Relaxed structures: TaVO5

In TaVO5, one V atom in 4 was replaced by Ti, Ge or Sn. All runs used one cell of 28 atoms, in which the atoms and the lattice relaxed.

TaVO5 (P4/nmm), relaxed in r2SCAN (VASP):
{"group": "P4/nmm", "origin": 2, "cell": {"a": 6.81, "c": 3.988}, "sites": [["O", "2c", 0.25, 0.25, 0.2455], ["O", "8i", 0.0411, 0.75, 0.2624], ["Ta", "2c", 0.25, 0.25, 0.787], ["V", "2b", 0.25, 0.75, 0.5]]}

Ti substituting for V in TaVO5 (P4/nmm), 1 in 4, spin-polarized, relaxed in r2SCAN (VASP):
{"group": "I-42m", "cell": {"a": 9.69, "c": 7.966}, "sites": [["O", "8i", 0.104, 0.104, 0.6185], ["O", "8i", 0.1097, 0.1097, 0.1255], ["O", "8i", 0.248, 0.248, 0.876], ["O", "16j", 0.1031, 0.3942, 0.6184], ["Ta", "8i", 0.2491, 0.2491, 0.1438], ["Ti", "2a", 0, 0, 0], ["V", "2b", 0, 0, 0.5], ["V", "4c", 0, 0.5, 0]]}

Ti substituting for V in TaVO5 (P4/nmm), 1 in 4, spin-polarized, relaxed in PBEsol (VASP):
{"group": "I-42m", "cell": {"a": 9.692, "c": 7.932}, "sites": [["O", "8i", 0.1041, 0.1041, 0.3814], ["O", "8i", 0.1096, 0.1096, 0.8744], ["O", "8i", 0.2481, 0.2481, 0.1233], ["O", "16j", 0.1032, 0.3941, 0.3816], ["Ta", "8i", 0.249, 0.249, 0.8576], ["Ti", "2a", 0, 0, 0], ["V", "2b", 0, 0, 0.5], ["V", "4c", 0, 0.5, 0]]}

Ge substituting for V in TaVO5 (P4/nmm), 1 in 4, spin-polarized, relaxed in r2SCAN (VASP):
{"group": "I-42m", "cell": {"a": 9.632, "c": 7.957}, "sites": [["Ge", "2b", 0, 0, 0.5], ["O", "8i", 0.1054, 0.1054, 0.1174], ["O", "8i", 0.1059, 0.1059, 0.6223], ["O", "8i", 0.2494, 0.2494, 0.3749], ["O", "16j", 0.1037, 0.3953, 0.1195], ["Ta", "8i", 0.246, 0.246, 0.6422], ["V", "2a", 0, 0, 0], ["V", "4c", 0, 0.5, 0]]}

Ge substituting for V in TaVO5 (P4/nmm), 1 in 4, spin-polarized, relaxed in PBEsol (VASP):
{"group": "I-42m", "cell": {"a": 9.637, "c": 7.924}, "sites": [["Ge", "2a", 0, 0, 0], ["O", "8i", 0.1055, 0.1055, 0.6173], ["O", "8i", 0.1061, 0.1061, 0.123], ["O", "8i", 0.2492, 0.2492, 0.8756], ["O", "16j", 0.1038, 0.3952, 0.6195], ["Ta", "8i", 0.2463, 0.2463, 0.1409], ["V", "2b", 0, 0, 0.5], ["V", "4c", 0, 0.5, 0]]}

Sn substituting for V in TaVO5 (P4/nmm), 1 in 4, spin-polarized, relaxed in r2SCAN (VASP):
{"group": "I-42m", "cell": {"a": 9.736, "c": 7.957}, "sites": [["O", "8i", 0.1043, 0.1043, 0.1162], ["O", "8i", 0.1126, 0.1126, 0.6433], ["O", "8i", 0.2416, 0.2416, 0.3795], ["O", "16j", 0.1027, 0.394, 0.1182], ["Sn", "2b", 0, 0, 0.5], ["Ta", "8i", 0.25, 0.25, 0.1469], ["V", "2a", 0, 0, 0], ["V", "4c", 0, 0.5, 0]]}

Sn substituting for V in TaVO5 (P4/nmm), 1 in 4, spin-polarized, relaxed in PBEsol (VASP):
{"group": "I-42m", "cell": {"a": 9.738, "c": 7.921}, "sites": [["O", "8i", 0.1045, 0.1045, 0.1163], ["O", "8i", 0.1126, 0.1126, 0.6447], ["O", "8i", 0.2416, 0.2416, 0.3804], ["O", "16j", 0.1029, 0.394, 0.1181], ["Sn", "2b", 0, 0, 0.5], ["Ta", "8i", 0.2498, 0.2498, 0.1456], ["V", "2a", 0, 0, 0], ["V", "4c", 0, 0.5, 0]]}
